Computed properties of Sn3PbHgSe5 (Cm)

This crystal was built from Sn4HgSe5 (C2/m) by replacing 25% of the Sn by Pb in an ordered pattern.

How was it computed?
Structure relaxed by r2SCAN in the program VASP. Also run on that structure: the hybrid HSE06 (VASP). Relaxed separately: PBEsol (VASP) and the machine-learned potential MACE-MPA-0.

Computing times, on virtual CPUs of a shared Intel Xeon server
Method | k-points | One run
r2SCAN (VASP) | 7×7×7 | not given
r2SCAN (GPAW) | 7×7×7 | 39 min on 8 CPUs
PBEsol (VASP) | 7×7×7 | not given
HSE06 (VASP) | 4×4×4 | not given
MACE-MPA-0 | n/a | under 1 s on 1 CPU
One run is the wall time to compute the 10-atom cell from scratch, at fixed geometry with those k-points, plus any analysis of its bands, orbitals and charges, which differs between methods.

A machine-learned potential finds that this structure, once disturbed, distorts and gains at least 6 meV per atom. Spin-orbit coupling is left out of the properties listed below, though the crystal holds Hg and Pb.

Where are the atoms?
Monoclinic, Cm (No. 8), with a = 14.203 Å, b = 4.227 Å, c = 10.302 Å, β = 117.5°
Se 2a (0.9904, 0, 0.4979), 2a (0.7809, 0, 0.6866), 2a (0.1987, 0, 0.3056), 2a (0.5853, 0, 0.8962), 2a (0.3961, 0, 0.0711)
Pb 2a (0.8064, 0, 0.1989)
Sn 2a (0.2060, 0, 0.8061), 2a (0.6068, 0, 0.4077), 2a (0.4069, 0, 0.6089)
Hg 2a (0.0224, 0, 0.0212)

Sn has 6 Se at 2.79 to 3.38 Å; Hg has 5 Se at 2.83 to 2.97 Å; Pb has 6 Se at 2.98 to 3.25 Å.

What is known of its stability?
At 0 K, MACE-MPA-0 finds it unstable against strain.

What does the calculation predict?
Property | Method and value
Band gap (eV) | r2SCAN gives 0.06, HSE06 gives 0.30, PBEsol gives 0.00
Formation energy (eV/atom) | r2SCAN gives −0.401, PBEsol gives −0.387, MACE-MPA-0 gives −0.395
Volume per atom (Å³) | r2SCAN gives 27.43, PBEsol gives 26.15, MACE-MPA-0 gives 27.42